Relaxed structures: Rh3Ni7

Films of Rh3Ni7 were cut with (100) or (110) faces. Each has the bulk's composition, and bare surfaces. Indices refer to the conventional cell of the ordered crystal (C2/m). On the cubic axes of the simpler crystal in which Ni and Rh aren't told apart, (100) is of the type {110} and (110) is of the type {511}. The in-plane lattice was held at the bulk's, and all atoms relaxed.

Rh3Ni7 (C2/m), spin-polarized, relaxed in r2SCAN (doubtful):
{"group": "C2/m", "cell": {"a": 12.977, "b": 3.615, "c": 5.097, "beta": 101.39}, "sites": [["Ni", "2a", 0, 0, 0], ["Ni", "4i", 0.098, 0.5, 0.2999], ["Ni", "4i", 0.0986, 0.5, 0.8008], ["Ni", "4i", 0.1996, 0, 0.5978], ["Rh", "2c", 0, 0, 0.5], ["Rh", "4i", 0.1987, 0, 0.1069]]}

The (100) surface of Rh3Ni7 (C2/m), 12.7 Å film, spin-polarized, relaxed in PBEsol:
20
Lattice="3.5783 0 0 0 5.0652 0 0 0 24.3834" pbc="T T F"
Rh 1.789 1.271 6.554
Ni 1.789 3.806 6.638
Ni 0 0.016 7.74
Ni 0 2.529 7.732
Ni 1.789 1.269 9.02
Rh 1.789 3.805 9.04
Ni 0 0.004 10.28
Ni 0 2.539 10.278
Rh 1.789 1.264 11.526
Ni 1.789 3.83 11.558
Ni 0 0.011 12.825
Rh 0 2.577 12.858
Ni 1.789 1.301 14.105
Ni 1.789 3.837 14.103
Rh 0 0.035 15.343
Ni 0 2.571 15.364
Ni 1.789 3.824 16.643
Ni 1.789 1.311 16.651
Ni 0 0.035 17.745
Rh 0 2.569 17.829

The (100) surface of Rh3Ni7 (C2/m), 12.7 Å film, spin-polarized, relaxed in r2SCAN (doubtful):
20
Lattice="3.6154 0 0 0 5.097 0 0 0 24.3834" pbc="T T F"
Rh 1.808 1.285 6.516
Ni 1.808 3.834 6.611
Ni 0 0.024 7.703
Ni 0 2.548 7.697
Ni 1.808 1.286 8.996
Rh 1.808 3.835 9.011
Ni 0 0.009 10.257
Ni 0 2.559 10.266
Rh 1.808 1.262 11.52
Ni 1.808 3.854 11.557
Ni 0 0.01 12.826
Rh 0 2.603 12.863
Ni 1.808 1.306 14.117
Ni 1.808 3.855 14.126
Rh 0 0.03 15.373
Ni 0 2.578 15.388
Ni 1.808 1.317 16.686
Ni 1.808 3.84 16.681
Ni 0 0.03 17.772
Rh 0 2.579 17.868

The (110) surface of Rh3Ni7 (C2/m), 13.8 Å film, spin-polarized, relaxed in PBEsol:
40
Lattice="5.0652 -0.0002 0 -1.2804 6.5798 0 0 0 26.0996" pbc="T T F"
Ni -0.017 5.842 6.669
Ni 2.515 5.813 6.655
Rh 0.028 3.362 7.203
Ni 2.521 3.419 7.314
Rh 2.543 1.015 7.771
Ni 0 0.974 7.894
Ni 1.271 5.091 8.603
Rh 3.781 5.103 8.596
Ni 1.257 2.645 9.261
Ni 3.817 2.642 9.265
Ni 1.282 0.267 9.919
Ni 3.781 0.262 9.915
Rh 0.026 4.366 10.671
Ni 2.515 4.375 10.655
Ni 0.001 1.945 11.322
Rh 2.533 1.952 11.321
Ni 1.27 6.098 12.015
Rh 3.766 6.114 11.997
Ni 1.274 3.633 12.723
Ni 3.801 3.636 12.717
Ni 1.264 1.232 13.382
Ni 3.791 1.236 13.377
Rh 0.019 5.335 14.102
Ni 2.514 5.351 14.085
Ni -0.001 2.924 14.778
Rh 2.532 2.917 14.779
Rh -0.026 0.503 15.428
Ni 2.55 0.494 15.444
Ni 1.284 4.607 16.184
Ni 3.783 4.602 16.181
Ni 1.248 2.226 16.835
Ni 3.808 2.224 16.839
Rh 0.003 6.346 17.504
Ni 2.513 6.358 17.497
Ni -0.001 3.895 18.206
Rh 2.522 3.854 18.329
Ni 2.544 1.45 18.786
Rh -0.028 1.507 18.897
Ni 1.27 5.636 19.444
Ni 3.802 5.606 19.431

The (110) surface of Rh3Ni7 (C2/m), 13.8 Å film, spin-polarized, relaxed in r2SCAN (doubtful):
40
Lattice="5.097 0.0027 0 -1.2847 6.6119 0 0 0 26.0996" pbc="T T F"
Ni 2.515 5.845 6.606
Ni -0.003 5.866 6.626
Rh 0.043 3.322 7.125
Ni 2.527 3.422 7.274
Rh 2.551 1.028 7.712
Ni -0.006 0.943 7.865
Ni 1.267 5.11 8.548
Rh 3.807 5.096 8.537
Ni 1.254 2.654 9.228
Ni 3.844 2.653 9.232
Ni 1.286 0.264 9.893
Ni 3.799 0.259 9.878
Ni 2.533 4.401 10.636
Rh 0.033 4.39 10.654
Ni 0.001 1.95 11.306
Rh 2.551 1.955 11.295
Ni 1.278 6.125 12.004
Rh 3.778 6.145 11.989
Ni 1.285 3.635 12.715
Ni 3.821 3.653 12.714
Ni 1.278 1.243 13.386
Ni 3.815 1.261 13.384
Rh 0.037 5.363 14.11
Ni 2.537 5.383 14.095
Ni 0.002 2.944 14.793
Rh 2.549 2.941 14.805
Rh -0.03 0.504 15.446
Ni 2.566 0.495 15.463
Ni 1.3 4.637 16.221
Ni 3.813 4.632 16.206
Ni 1.255 2.243 16.868
Ni 3.846 2.242 16.871
Rh 0.008 6.412 17.562
Ni 2.548 6.398 17.551
Ni 0.008 3.951 18.234
Rh 2.548 3.868 18.387
Ni 2.573 1.474 18.825
Rh -0.041 1.572 18.975
Ni 3.818 5.642 19.474
Ni 1.3 5.663 19.494
